Relaxed structures: GaAl2BP4

In GaAl2BP4, one P atom in 16 (site 6 of 8) was replaced by As or Te. All runs used one cell of 32 atoms, in which the atoms and the lattice relaxed.

GaAl2BP4 (Pm), relaxed in PBE (VASP):
{"group": "Pm", "cell": {"a": 7.483, "b": 3.707, "c": 10.6, "beta": 90.34}, "sites": [["Al", "1a", 0.5066, 0, 0.9879], ["Al", "1a", 0.9978, 0, 0.5072], ["Al", "1b", 0.2542, 0.5, 0.7406], ["Al", "1b", 0.262, 0.5, 0.2614], ["B", "1a", 0.5167, 0, 0.5078], ["B", "1b", 0.7429, 0.5, 0.7343], ["Ga", "1a", 0.9853, 0, 0.9923], ["Ga", "1b", 0.7399, 0.5, 0.2589], ["P", "1a", 0.2467, 0, 0.8711], ["P", "1a", 0.284, 0, 0.4022], ["P", "1a", 0.7266, 0, 0.3917], ["P", "1a", 0.7415, 0, 0.8398], ["P", "1b", 0.5011, 0.5, 0.1194], ["P", "1b", 0.5254, 0.5, 0.6149], ["P", "1b", 0.9725, 0.5, 0.6376], ["P", "1b", 0.997, 0.5, 0.1329]]}

As substituting for P (site 6 of 8) in GaAl2BP4 (Pm), 1 in 16, relaxed in PBE (VASP):
32
Lattice="0 -7.435 0 7.5032 0 -0.0257 -0.0364 3.7175 10.632" pbc="T T T"
P 3.743 -5.565 1.246
P 3.743 -1.87 1.246
P 7.489 -5.563 1.37
P 7.489 -1.872 1.37
Ga 5.549 -5.524 2.687
Ga 5.549 -1.911 2.687
Al 1.957 -5.575 2.777
Al 1.957 -1.86 2.777
P 5.434 -3.717 4.147
As 5.467 0 4.131
P 2.11 -3.717 4.271
P 2.12 0 4.278
B 3.852 -3.717 5.381
Al 7.461 -3.717 5.367
Al 0.02 0 5.44
B 3.812 0 5.429
P 3.908 -1.864 6.536
P 3.908 1.864 6.536
P 7.273 -1.872 6.768
P 7.273 1.872 6.768
B 5.543 -1.859 7.792
B 5.543 1.859 7.792
Al 1.876 -1.88 7.878
Al 1.876 1.88 7.878
P 5.53 -3.717 8.916
P 5.534 0 8.911
P 1.822 0 9.224
P 1.819 -3.717 9.28
Al 3.77 -3.717 10.5
Ga 7.352 -3.717 10.531
Al 3.753 0 10.472
Ga 7.377 0 10.501

Te substituting for P (site 6 of 8) in GaAl2BP4 (Pm), 1 in 16, relaxed in PBE (VASP):
32
Lattice="0 -7.535 0 7.5552 0 -0.0388 -0.0557 3.7675 10.5544" pbc="T T T"
P 3.729 -5.633 1.215
P 3.729 -1.902 1.215
P 0.022 -5.626 1.35
P 0.022 -1.909 1.35
Ga 5.603 -5.422 2.528
Ga 5.603 -2.113 2.528
Al 1.966 -5.637 2.793
Al 1.966 -1.898 2.793
P 5.467 -3.767 4.144
Te 5.532 0 4.06
P 2.125 -3.767 4.268
P 2.137 0 4.273
Al 7.518 -3.767 5.331
B 3.871 -3.767 5.381
B 3.744 0 5.523
Al 0.148 0 5.558
P 3.914 -1.904 6.479
P 3.914 1.904 6.479
P 7.289 -1.923 6.732
P 7.289 1.923 6.732
B 5.541 -1.885 7.742
B 5.541 1.885 7.742
Al 1.881 -1.931 7.808
Al 1.881 1.931 7.808
P 5.53 -3.767 8.817
P 5.539 0 8.81
P 1.819 0 9.097
P 1.811 -3.767 9.224
Al 3.784 -3.767 10.413
Ga 7.36 -3.767 10.417
Al 3.741 0 10.356
Ga 7.422 0 10.35
